Computed properties of ZrWSn2S8 (C2/m)

The starting structure is that of SnS2 (Fd-3m), with 1/4 of the Sn replaced by W and 1/4 of the Sn replaced by Zr in one ordered arrangement.

Method
We optimised the atoms and lattice with plane-wave r2SCAN in VASP, keeping the symmetry. For comparison we relaxed it with LDA (GPAW) and the machine-learned potential MACE-MPA-0.

Computing times, on virtual CPUs of a shared server
Method | k-points | One run
r2SCAN (VASP) | 6×6×6 | not given
r2SCAN (GPAW) | 6×6×6 | 15 min on 8 CPUs
LDA (GPAW) | 6×6×6 | 4.3 min on 8 CPUs
MACE-MPA-0 | n/a | under 1 s on 1 CPU
One run is the wall time to compute the 12-atom cell from scratch, at fixed geometry with those k-points, plus any analysis of its bands, orbitals and charges, which differs between methods.

The density of states is a broadened average over interpolated bands, and can be 20% or more from the value at the Fermi level itself. The formation energy's elemental references include the S8 molecule. The k-mesh alone can make changes of about 3% in the density of states, so its trend here is hardly resolved.

Properties
Formation energy (eV/atom): r2SCAN gives −0.773, LDA gives −0.784, MACE-MPA-0 gives −0.678
Volume per atom (Å³): r2SCAN gives 23.52, LDA gives 21.74, MACE-MPA-0 gives 23.28
Bulk modulus (GPa): MACE-MPA-0 gives 38
Density of states within 0.4 eV of E_F (states/eV per atom): r2SCAN gives 0.36, LDA gives 0.38

It has no band gap in r2SCAN, and the states at the Fermi level are mainly W d and S p.

Stability
At 0 K, MACE-MPA-0 finds no imaginary vibration in a supercell of 24 atoms.

Structure
The crystal is monoclinic (C2/m). Its primitive cell in POSCAR format:
ZrWSn2S8
1.0
3.7198 3.6688 5.3218
-3.7198 3.6688 5.3218
0 -7.1494 -0.0312
S Zr Sn W
8 1 2 1
Direct
0.2734 0.2734 0.2749
0.7317 0.2614 0.2622
0.2614 0.7317 0.2622
0.2583 0.2583 0.7502
0.7266 0.7266 0.7251
0.2683 0.7386 0.7378
0.7386 0.2683 0.7378
0.7417 0.7417 0.2498
0.5 0.5 0
0 0.5 0
0.5 0 0
0.5 0.5 0.5